Relaxed structures: In2AlN3

In In2AlN3, every In atom was replaced by Ti or Ga. Each began in the structure of In2AlN3, and the atoms and the lattice relaxed within its symmetry.

In2AlN3 (P63mc), relaxed in PBE:
{"group": "P6_3mc", "cell": {"a": 3.419, "c": 16.823}, "sites": [["Al", "2b", "1/3", "2/3", 0.0023], ["In", "2b", "1/3", "2/3", 0.3397], ["In", "2b", "1/3", "2/3", 0.662], ["N", "2b", "1/3", "2/3", 0.1139], ["N", "2b", "1/3", "2/3", 0.471], ["N", "2b", "1/3", "2/3", 0.791]]}

Ti2AlN3 (P63mc), held on the lattice of In2AlN3, relaxed in PBE:
{"group": "P6_3mc", "cell": {"a": 3.419, "c": 16.822}, "sites": [["Al", "2b", "1/3", "2/3", 0.9997], ["N", "2b", "1/3", "2/3", 0.1226], ["N", "2b", "1/3", "2/3", 0.4638], ["N", "2b", "1/3", "2/3", 0.7946], ["Ti", "2b", "1/3", "2/3", 0.3315], ["Ti", "2b", "1/3", "2/3", 0.6678]]}
